Relaxed structures: Ag3Cu

Films of Ag3Cu with (11-20) faces were cut to different thicknesses. Each has the bulk's composition, and bare surfaces. The in-plane lattice was held at the bulk's, and all atoms relaxed.

Ag3Cu (P-6m2), relaxed in r2SCAN:
{"group": "P-6m2", "cell": {"a": 2.832, "c": 9.195}, "sites": [["Ag", "1b", 0, 0, 0.5], ["Ag", "2h", "1/3", "2/3", 0.2346], ["Cu", "1a", 0, 0, 0]]}

Ag3Cu (P-6m2), relaxed in PBEsol:
{"group": "P-6m2", "cell": {"a": 2.801, "c": 9.106}, "sites": [["Ag", "1b", 0, 0, 0.5], ["Ag", "2h", "1/3", "2/3", 0.2357], ["Cu", "1a", 0, 0, 0]]}

Ag3Cu (P-6m2), relaxed in r2SCAN+D4:
{"group": "P-6m2", "cell": {"a": 2.819, "c": 9.146}, "sites": [["Ag", "1b", 0, 0, 0.5], ["Ag", "2h", "1/3", "2/3", 0.2349], ["Cu", "1a", 0, 0, 0]]}

The (11-20) surface of Ag3Cu (P-6m2), 4.2 Å film, relaxed in r2SCAN:
12
Lattice="9.1941 0 0 0 4.9055 0 0 0 15.8009" pbc="T T F"
Ag 2.171 0.854 6.498
Ag 7.023 0.854 6.498
Ag 4.597 2.45 6.492
Cu 0 2.358 6.741
Ag 4.597 0.014 7.9
Ag 2.208 3.309 7.9
Ag 6.986 3.309 7.9
Cu 0 4.863 7.9
Cu 0 2.358 9.06
Ag 2.171 0.854 9.303
Ag 7.023 0.854 9.303
Ag 4.597 2.45 9.309

The (11-20) surface of Ag3Cu (P-6m2), 4.2 Å film, relaxed in PBEsol:
12
Lattice="9.1064 0 0 0 4.8514 0 0 0 15.8009" pbc="T T F"
Ag 2.16 0.842 6.515
Ag 6.946 0.842 6.515
Ag 4.553 2.426 6.507
Cu 0 2.337 6.741
Ag 4.553 0.015 7.9
Ag 2.194 3.27 7.9
Ag 6.912 3.27 7.9
Cu 0 4.809 7.9
Cu 0 2.337 9.06
Ag 2.16 0.842 9.286
Ag 6.946 0.842 9.286
Ag 4.553 2.426 9.294

The (11-20) surface of Ag3Cu (P-6m2), 4.2 Å film, relaxed in r2SCAN+D4:
12
Lattice="9.1475 0 0 0 4.8821 0 0 0 15.8009" pbc="T T F"
Ag 2.161 0.842 6.491
Ag 6.987 0.842 6.491
Ag 4.574 2.45 6.484
Cu 0 2.352 6.739
Ag 4.574 0.024 7.9
Ag 2.202 3.287 7.9
Ag 6.945 3.287 7.9
Cu 0 4.84 7.9
Cu 0 2.352 9.062
Ag 2.161 0.842 9.31
Ag 6.987 0.842 9.31
Ag 4.574 2.45 9.317

The (11-20) surface of Ag3Cu (P-6m2), 5.6 Å film, relaxed in r2SCAN:
16
Lattice="9.1941 0 0 0 4.9055 0 0 0 17.2014" pbc="T T F"
Ag 2.177 0.858 6.511
Ag 7.018 0.858 6.511
Ag 4.597 2.479 6.507
Cu 0 2.292 6.976
Ag 4.597 0.043 7.795
Ag 2.216 3.314 7.819
Ag 6.978 3.314 7.819
Cu 0 4.829 7.803
Ag 2.216 0.861 9.383
Ag 6.978 0.861 9.383
Cu 0 2.376 9.399
Ag 4.597 2.495 9.407
Cu 0 4.745 10.225
Ag 4.597 0.026 10.695
Ag 2.177 3.311 10.691
Ag 7.018 3.311 10.691

The (11-20) surface of Ag3Cu (P-6m2), 5.6 Å film, relaxed in PBEsol:
16
Lattice="9.1064 0 0 0 4.8514 0 0 0 17.2014" pbc="T T F"
Ag 2.164 0.846 6.535
Ag 6.942 0.846 6.535
Ag 4.553 2.449 6.528
Cu 0 2.28 6.962
Ag 4.553 0.04 7.814
Ag 2.199 3.273 7.836
Ag 6.908 3.273 7.836
Cu 0 4.781 7.819
Ag 2.199 0.848 9.366
Ag 6.908 0.848 9.366
Cu 0 2.355 9.382
Ag 4.553 2.465 9.387
Cu 0 4.705 10.239
Ag 4.553 0.023 10.674
Ag 2.164 3.272 10.666
Ag 6.942 3.272 10.666

The (11-20) surface of Ag3Cu (P-6m2), 5.6 Å film, relaxed in r2SCAN+D4:
16
Lattice="9.1475 0 0 0 4.8821 0 0 0 17.2014" pbc="T T F"
Ag 2.164 0.846 6.501
Ag 6.984 0.846 6.501
Ag 4.574 2.476 6.495
Cu 0 2.288 6.963
Ag 4.574 0.052 7.799
Ag 2.208 3.292 7.824
Ag 6.94 3.292 7.824
Cu 0 4.811 7.815
Ag 2.208 0.851 9.377
Ag 6.94 0.851 9.377
Cu 0 2.37 9.386
Ag 4.574 2.493 9.403
Cu 0 4.729 10.238
Ag 4.574 0.035 10.706
Ag 2.164 3.287 10.701
Ag 6.984 3.287 10.701

The (11-20) surface of Ag3Cu (P-6m2), 7.0 Å film, relaxed in r2SCAN:
20
Lattice="9.1941 0 0 0 4.9055 0 0 0 18.6019" pbc="T T F"
Ag 2.262 0.862 6.508
Ag 6.932 0.862 6.508
Ag 4.597 2.502 6.452
Cu 0 2.053 7.217
Cu 0 4.548 7.203
Ag 2.262 3.31 7.842
Ag 6.932 3.31 7.842
Ag 4.597 0.063 7.856
Ag 1.485 0.845 9.301
Ag 7.709 0.845 9.301
Ag 4.597 2.498 9.301
Cu 0 3.307 9.301
Ag 4.597 0.063 10.746
Ag 2.262 3.31 10.76
Ag 6.932 3.31 10.76
Cu 0 2.053 11.385
Cu 0 4.548 11.399
Ag 2.262 0.862 12.094
Ag 6.932 0.862 12.094
Ag 4.597 2.502 12.15

The (11-20) surface of Ag3Cu (P-6m2), 7.0 Å film, relaxed in PBEsol:
20
Lattice="9.1064 0 0 0 4.8514 0 0 0 18.6019" pbc="T T F"
Ag 2.252 0.851 6.539
Ag 6.855 0.851 6.539
Ag 4.553 2.477 6.481
Cu 0 2.03 7.225
Cu 0 4.496 7.207
Ag 4.553 0.063 7.879
Ag 2.245 3.273 7.862
Ag 6.862 3.273 7.862
Ag 1.483 0.837 9.301
Ag 7.623 0.837 9.301
Ag 4.553 2.466 9.301
Cu 0 3.274 9.301
Ag 4.553 0.063 10.723
Ag 2.245 3.273 10.74
Ag 6.862 3.273 10.74
Cu 0 2.03 11.377
Cu 0 4.496 11.395
Ag 2.252 0.851 12.063
Ag 6.855 0.851 12.063
Ag 4.553 2.477 12.121

The (11-20) surface of Ag3Cu (P-6m2), 7.0 Å film, relaxed in r2SCAN+D4:
20
Lattice="9.1475 0 0 0 4.8821 0 0 0 18.6019" pbc="T T F"
Ag 4.574 2.505 6.445
Ag 2.254 0.853 6.5
Ag 6.893 0.853 6.5
Cu 0 2.037 7.222
Cu 0 4.52 7.202
Ag 2.255 3.291 7.847
Ag 6.893 3.291 7.847
Ag 4.574 0.075 7.866
Ag 1.49 0.839 9.301
Ag 7.657 0.839 9.301
Ag 4.574 2.491 9.301
Cu 0 3.29 9.301
Ag 4.574 0.075 10.736
Ag 2.255 3.291 10.755
Ag 6.893 3.291 10.755
Cu 0 2.037 11.38
Cu 0 4.52 11.4
Ag 2.254 0.853 12.102
Ag 6.893 0.853 12.102
Ag 4.574 2.505 12.157

The (11-20) surface of Ag3Cu (P-6m2), 8.4 Å film, relaxed in r2SCAN:
24
Lattice="9.1941 0 0 0 4.9055 0 0 0 20.0024" pbc="T T F"
Ag 4.597 2.469 6.446
Ag 2.159 0.836 6.463
Ag 7.035 0.836 6.463
Cu 0 2.156 7.14
Ag 4.597 0.045 7.77
Ag 2.235 3.308 7.786
Ag 6.959 3.308 7.786
Cu 0 4.707 7.971
Ag 2.179 0.874 9.266
Ag 7.015 0.874 9.266
Ag 4.597 2.541 9.306
Cu 0 2.574 9.487
Cu 0 0.122 10.515
Ag 4.597 0.089 10.696
Ag 2.179 3.326 10.737
Ag 7.015 3.326 10.737
Cu 0 2.254 12.031
Ag 2.235 0.856 12.216
Ag 6.959 0.856 12.216
Ag 4.597 2.498 12.232
Cu 0 4.609 12.863
Ag 2.159 3.288 13.54
Ag 7.035 3.288 13.54
Ag 4.597 0.016 13.557

The (11-20) surface of Ag3Cu (P-6m2), 8.4 Å film, relaxed in PBEsol:
24
Lattice="9.1064 0 0 0 4.8514 0 0 0 20.0024" pbc="T T F"
Ag 2.15 0.829 6.507
Ag 6.957 0.829 6.507
Ag 4.553 2.436 6.489
Cu 0 2.166 7.114
Ag 4.553 0.039 7.806
Ag 2.215 3.271 7.823
Ag 6.891 3.271 7.823
Cu 0 4.681 7.985
Ag 2.165 0.857 9.28
Ag 6.941 0.857 9.28
Ag 4.553 2.5 9.31
Cu 0 2.52 9.473
Cu 0 0.094 10.529
Ag 4.553 0.074 10.692
Ag 2.165 3.283 10.722
Ag 6.941 3.283 10.722
Cu 0 2.255 12.017
Ag 2.215 0.846 12.179
Ag 6.891 0.846 12.179
Ag 4.553 2.464 12.197
Cu 0 4.592 12.889
Ag 4.553 0.011 13.513
Ag 2.15 3.255 13.496
Ag 6.957 3.255 13.496

The (11-20) surface of Ag3Cu (P-6m2), 8.4 Å film, relaxed in r2SCAN+D4:
24
Lattice="9.1475 0 0 0 4.8821 0 0 0 20.0024" pbc="T T F"
Ag 4.574 2.465 6.443
Ag 2.148 0.826 6.461
Ag 6.999 0.826 6.461
Cu 0 2.153 7.134
Ag 4.574 0.052 7.778
Ag 2.226 3.29 7.795
Ag 6.922 3.29 7.795
Cu 0 4.691 7.981
Ag 2.171 0.866 9.268
Ag 6.977 0.866 9.268
Ag 4.574 2.532 9.307
Cu 0 2.554 9.483
Cu 0 0.113 10.52
Ag 4.574 0.091 10.695
Ag 2.171 3.307 10.735
Ag 6.977 3.307 10.735
Cu 0 2.25 12.021
Ag 2.226 0.849 12.207
Ag 6.922 0.849 12.207
Ag 4.574 2.493 12.224
Cu 0 4.594 12.869
Ag 2.148 3.267 13.541
Ag 6.999 3.267 13.541
Ag 4.574 0.024 13.559
